Relaxed structures: Ca2TaIr4Si3

One point defect at a time was put into Ca2TaIr4Si3: Si vacancy (4-fold site); Si-on-Ir antisite (site 1 of 3). The perfect cell has 30 atoms. Its lattice was held, and the atoms relaxed.

A neutral Si vacancy (4-fold site) in Ca2TaIr4Si3 (P-4m2), 30-atom cell, relaxed in r2SCAN (VASP):
{"group": "C222", "cell": {"a": 5.806, "b": 17.419, "c": 10.42}, "sites": [["Ca", "4k", 0.25, 0.25, 0.7377], ["Ca", "8l", 0.2436, 0.4179, 0.2614], ["Ir", "2c", 0, 0.5, 0.5], ["Ir", "2d", 0, 0, 0.5], ["Ir", "4h", 0, 0.167, 0.5], ["Ir", "4h", 0, 0.3326, 0.5], ["Ir", "4k", 0.25, 0.25, 0.1389], ["Ir", "8l", 0.2285, 0.0886, 0.854], ["Si", "4g", 0, 0.1674, 0], ["Si", "4k", 0.25, 0.25, 0.3764], ["Si", "8l", 0.2492, 0.4167, 0.6192], ["Ta", "2a", 0, 0, 0], ["Ta", "4g", 0, 0.3375, 0]]}

A neutral Si vacancy (4-fold site) in Ca2TaIr4Si3 (P-4m2), 30-atom cell, relaxed in PBEsol (VASP):
{"group": "C222", "cell": {"a": 5.767, "b": 17.301, "c": 10.4}, "sites": [["Ca", "4k", 0.25, 0.25, 0.7383], ["Ca", "8l", 0.2446, 0.4178, 0.2614], ["Ir", "2c", 0, 0.5, 0.5], ["Ir", "2d", 0, 0, 0.5], ["Ir", "4h", 0, 0.167, 0.5], ["Ir", "4h", 0, 0.3326, 0.5], ["Ir", "4k", 0.25, 0.25, 0.139], ["Ir", "8l", 0.2298, 0.0881, 0.8539], ["Si", "4g", 0, 0.1674, 0], ["Si", "4k", 0.25, 0.25, 0.3753], ["Si", "8l", 0.2491, 0.4166, 0.6203], ["Ta", "2a", 0, 0, 0], ["Ta", "4g", 0, 0.3378, 0]]}

A neutral Si-on-Ir antisite (site 1 of 3) in Ca2TaIr4Si3 (P-4m2), 30-atom cell, relaxed in r2SCAN (VASP):
{"group": "C222", "cell": {"a": 5.806, "b": 17.419, "c": 10.42}, "sites": [["Ca", "4k", 0.25, 0.25, 0.735], ["Ca", "8l", 0.2464, 0.4174, 0.263], ["Ir", "2d", 0, 0, 0.5], ["Ir", "4h", 0, 0.1647, 0.5], ["Ir", "4h", 0, 0.3345, 0.5], ["Ir", "4k", 0.25, 0.25, 0.1431], ["Ir", "8l", 0.2454, 0.0851, 0.8595], ["Si", "2b", 0, 0.5, 0], ["Si", "2c", 0, 0.5, 0.5], ["Si", "4g", 0, 0.1672, 0], ["Si", "4k", 0.25, 0.25, 0.3797], ["Si", "8l", 0.2464, 0.0836, 0.6279], ["Ta", "2a", 0, 0, 0], ["Ta", "4g", 0, 0.3331, 0]]}

A neutral Si-on-Ir antisite (site 1 of 3) in Ca2TaIr4Si3 (P-4m2), 30-atom cell, relaxed in PBEsol (VASP):
{"group": "C222", "cell": {"a": 5.767, "b": 17.301, "c": 10.4}, "sites": [["Ca", "4k", 0.25, 0.25, 0.7354], ["Ca", "8l", 0.2466, 0.4173, 0.2628], ["Ir", "2d", 0, 0, 0.5], ["Ir", "4h", 0, 0.1649, 0.5], ["Ir", "4h", 0, 0.3348, 0.5], ["Ir", "4k", 0.25, 0.25, 0.1437], ["Ir", "8l", 0.2458, 0.085, 0.8592], ["Si", "2b", 0, 0.5, 0], ["Si", "2c", 0, 0.5, 0.5], ["Si", "4g", 0, 0.1673, 0], ["Si", "4k", 0.25, 0.25, 0.3784], ["Si", "8l", 0.2458, 0.0838, 0.629], ["Ta", "2a", 0, 0, 0], ["Ta", "4g", 0, 0.3331, 0]]}
